Relaxed structures: ScGaAlN3

Films of ScGaAlN3 with (11-20) faces were cut to different thicknesses. Each has the bulk's composition, and bare surfaces. The in-plane lattice was held at the bulk's, and all atoms relaxed.

ScGaAlN3 (P3m1), relaxed in PBE (Quantum ESPRESSO):
{"group": "P3m1", "cell": {"a": 3.05, "c": 7.387}, "sites": [["Al", "1a", 0, 0, 0.3296], ["Ga", "1b", "1/3", "2/3", 0.0041], ["N", "1a", 0, 0, 0.8422], ["N", "1b", "1/3", "2/3", 0.4846], ["N", "1c", "2/3", "1/3", 0.1756], ["Sc", "1c", "2/3", "1/3", 0.6639]]}

The (11-20) surface of ScGaAlN3 (P3m1), 4.6 Å film, relaxed in PBE (Quantum ESPRESSO):
18
Lattice="7.3868 0 0 0 5.2819 0 0 0 16.0506" pbc="T T F"
Sc 2.666 1.281 6.426
N 0.992 4.014 6.44
N 3.848 2.848 6.522
N 6.09 0.827 6.635
Ga 7.26 2.463 6.561
Al 4.991 4.434 6.73
N 3.785 0.147 8.025
N 1.327 1.533 8.025
Al 4.962 1.807 8.025
N 6.043 3.452 8.025
Sc 2.358 3.743 8.025
Ga 0.007 5.124 8.025
Al 4.991 4.434 9.321
N 6.09 0.827 9.415
Ga 7.26 2.463 9.489
N 3.848 2.848 9.529
Sc 2.666 1.281 9.625
N 0.992 4.014 9.611

The (11-20) surface of ScGaAlN3 (P3m1), 6.1 Å film, relaxed in PBE (Quantum ESPRESSO):
24
Lattice="7.3868 0 0 0 5.2819 0 0 0 17.5759" pbc="T T F"
Sc 2.54 0.946 6.373
N 5.915 0.504 6.457
N 3.786 2.732 6.529
N 1.204 4.494 6.521
Ga 0.115 2.983 6.771
Al 4.938 4.248 6.912
Al 4.943 1.633 7.58
Ga 7.359 0.281 7.665
N 1.263 1.771 7.789
N 3.668 0.092 7.891
N 6.075 3.149 8.033
Sc 2.515 3.577 7.974
N 6.075 0.508 9.543
Sc 2.515 0.936 9.602
N 3.668 2.733 9.685
N 1.263 4.412 9.787
Ga 7.359 2.922 9.911
Al 4.943 4.274 9.996
Al 4.938 1.607 10.664
Ga 0.115 0.342 10.805
N 3.786 0.091 11.047
N 1.204 1.854 11.055
N 5.915 3.145 11.119
Sc 2.54 3.587 11.203

The (11-20) surface of ScGaAlN3 (P3m1), 7.6 Å film, relaxed in PBE (Quantum ESPRESSO):
30
Lattice="7.3868 0 0 0 5.2819 0 0 0 19.1012" pbc="T T F"
Sc 2.683 1.094 6.4
N 1.045 4.174 6.413
N 3.867 2.747 6.54
Ga 7.297 2.561 6.602
N 6.079 0.849 6.688
Al 4.981 4.379 6.815
Ga 0.059 5.219 7.828
N 1.278 1.654 7.86
Sc 2.41 3.589 7.911
N 3.751 0.061 7.959
Al 4.942 1.78 8.037
N 6.073 3.489 8.089
Sc 2.449 0.953 9.551
N 6.022 0.95 9.551
Ga 7.275 2.639 9.551
N 3.742 2.683 9.551
N 1.107 4.379 9.551
Al 4.968 4.428 9.551
N 6.073 3.489 11.012
N 3.751 0.061 11.142
Al 4.942 1.78 11.064
N 1.278 1.654 11.242
Sc 2.41 3.589 11.19
Ga 0.059 5.219 11.273
Al 4.981 4.379 12.286
N 6.079 0.849 12.413
Ga 7.297 2.561 12.499
N 3.867 2.747 12.561
Sc 2.683 1.094 12.701
N 1.045 4.174 12.688

The (11-20) surface of ScGaAlN3 (P3m1), 9.2 Å film, relaxed in PBE (Quantum ESPRESSO):
36
Lattice="7.3868 0 0 0 5.2819 0 0 0 20.6265" pbc="T T F"
N 1.416 4.301 6.217
Sc 2.906 0.814 6.284
N 4.068 2.563 6.543
Ga 0.28 2.774 6.533
N 6.12 0.415 6.565
Al 5.16 4.118 6.927
Ga 0.327 0.031 7.482
N 1.479 1.628 7.496
Sc 2.656 3.443 7.741
Al 5.2 1.492 7.806
N 6.341 3.057 7.906
N 3.823 5.205 7.926
N 0.76 4.725 9.55
Sc 2.043 1.156 9.566
N 5.555 1.041 9.698
N 3.265 2.924 9.655
Ga 6.947 3.131 9.754
Al 4.444 4.718 9.786
Al 4.444 2.077 10.841
Ga 6.947 0.49 10.873
N 5.555 3.682 10.929
N 3.265 0.283 10.971
N 0.76 2.084 11.077
Sc 2.043 3.797 11.061
N 6.341 0.416 12.721
N 3.823 2.564 12.701
Al 5.2 4.133 12.821
Sc 2.656 0.802 12.886
Ga 0.327 2.672 13.145
N 1.479 4.269 13.13
Al 5.16 1.477 13.7
Ga 0.28 0.133 14.093
N 6.12 3.056 14.061
N 4.068 5.204 14.084
Sc 2.906 3.455 14.343
N 1.416 1.66 14.41
